Relaxed structures: MoSSe

In MoSSe, every Mo atom was replaced by Zr or Re. Each began in the structure of MoSSe, and the atoms and the lattice relaxed within its symmetry.

ZrSSe (R3m), held on the lattice of MoSSe, relaxed in PBE+D3(BJ) (GPAW):
{"group": "R3m", "cell": {"a": 3.216, "c": 18.381}, "sites": [["S", "3a", 0, 0, 0.2396], ["Se", "3a", 0, 0, 0.4318], ["Zr", "3a", 0, 0, 0.9945]]}
